Relaxed structures: Cu2HgSiSeTe3

Biaxial strain was applied to Cu2HgSiSeTe3 in the (100) plane. Positive strain is tensile. Indices refer to the conventional cell of the ordered crystal (Cm). On the tetragonal axes of the simpler crystal in which Se and Te aren't told apart, (100) is of the type {112}. The atoms and the rest of the lattice relaxed, so that the only stress is the imposed one.

Cu2HgSiSeTe3 (Cm), +1% biaxial strain in the (100) plane, relaxed in r2SCAN (VASP):
{"group": "Cm", "cell": {"a": 8.553, "b": 8.672, "c": 7.208, "beta": 126.17}, "sites": [["Cu", "4b", 0.4961, 0.2635, 0.998], ["Hg", "2a", 0.0093, 0, 0.5066], ["Se", "2a", 0.364, 0.5, 0.7702], ["Si", "2a", 0.027, 0.5, 0.5235], ["Te", "2a", 0.4229, 0, 0.7908], ["Te", "4b", 0.37, 0.2265, 0.2423]]}

Cu2HgSiSeTe3 (Cm), +1% biaxial strain in the (100) plane, relaxed in PBEsol (VASP):
{"group": "Cm", "cell": {"a": 8.477, "b": 8.599, "c": 7.158, "beta": 126.1}, "sites": [["Cu", "4b", 0.4957, 0.2639, 0.9973], ["Hg", "2a", 0.0091, 0, 0.5101], ["Se", "2a", 0.3687, 0.5, 0.7737], ["Si", "2a", 0.0265, 0.5, 0.5217], ["Te", "2a", 0.4227, 0, 0.7929], ["Te", "4b", 0.3685, 0.2286, 0.2394]]}

Cu2HgSiSeTe3 (Cm), +2% biaxial strain in the (100) plane, relaxed in r2SCAN (VASP):
{"group": "Cm", "cell": {"a": 8.548, "b": 8.758, "c": 7.174, "beta": 125.46}, "sites": [["Cu", "4b", 0.4961, 0.264, 0.997], ["Hg", "2a", 0.0114, 0, 0.5053], ["Se", "2a", 0.3627, 0.5, 0.7696], ["Si", "2a", 0.0272, 0.5, 0.5229], ["Te", "2a", 0.4226, 0, 0.7922], ["Te", "4b", 0.3697, 0.2263, 0.2439]]}

Cu2HgSiSeTe3 (Cm), +2% biaxial strain in the (100) plane, relaxed in PBEsol (VASP):
{"group": "Cm", "cell": {"a": 8.468, "b": 8.684, "c": 7.121, "beta": 125.37}, "sites": [["Cu", "4b", 0.4961, 0.264, 0.996], ["Hg", "2a", 0.0106, 0, 0.5093], ["Se", "2a", 0.3673, 0.5, 0.7738], ["Si", "2a", 0.0265, 0.5, 0.5209], ["Te", "2a", 0.4221, 0, 0.794], ["Te", "4b", 0.3684, 0.2286, 0.241]]}

Cu2HgSiSeTe3 (Cm), +3% biaxial strain in the (100) plane, relaxed in r2SCAN (VASP):
{"group": "Cm", "cell": {"a": 8.544, "b": 8.844, "c": 7.143, "beta": 124.76}, "sites": [["Cu", "4b", 0.4959, 0.264, 0.9962], ["Hg", "2a", 0.0133, 0, 0.5048], ["Se", "2a", 0.3614, 0.5, 0.7692], ["Si", "2a", 0.0275, 0.5, 0.5219], ["Te", "2a", 0.4224, 0, 0.7929], ["Te", "4b", 0.3695, 0.2262, 0.2454]]}

Cu2HgSiSeTe3 (Cm), +3% biaxial strain in the (100) plane, relaxed in PBEsol (VASP):
{"group": "Cm", "cell": {"a": 8.458, "b": 8.769, "c": 7.086, "beta": 124.62}, "sites": [["Cu", "4b", 0.4963, 0.2641, 0.9949], ["Hg", "2a", 0.012, 0, 0.5084], ["Se", "2a", 0.3662, 0.5, 0.7739], ["Si", "2a", 0.0267, 0.5, 0.52], ["Te", "2a", 0.4216, 0, 0.7949], ["Te", "4b", 0.3682, 0.2285, 0.2425]]}

Cu2HgSiSeTe3 (Cm), +3% biaxial strain in the (100) plane, other dimensions held, relaxed in r2SCAN (VASP):
{"group": "Cm", "cell": {"a": 8.649, "b": 8.844, "c": 7.263, "beta": 125.6}, "sites": [["Cu", "4b", 0.4966, 0.263, 0.9982], ["Hg", "2a", 0.0103, 0, 0.5038], ["Se", "2a", 0.3612, 0.5, 0.7691], ["Si", "2a", 0.0275, 0.5, 0.5237], ["Te", "2a", 0.4221, 0, 0.7902], ["Te", "4b", 0.3706, 0.2257, 0.2443]]}

Cu2HgSiSeTe3 (Cm), +3% biaxial strain in the (100) plane, other dimensions held, relaxed in PBEsol (VASP):
{"group": "Cm", "cell": {"a": 8.577, "b": 8.769, "c": 7.216, "beta": 125.56}, "sites": [["Cu", "4b", 0.497, 0.2633, 0.9973], ["Hg", "2a", 0.0088, 0, 0.508], ["Se", "2a", 0.3662, 0.5, 0.7735], ["Si", "2a", 0.0265, 0.5, 0.5217], ["Te", "2a", 0.4213, 0, 0.792], ["Te", "4b", 0.3693, 0.228, 0.2409]]}
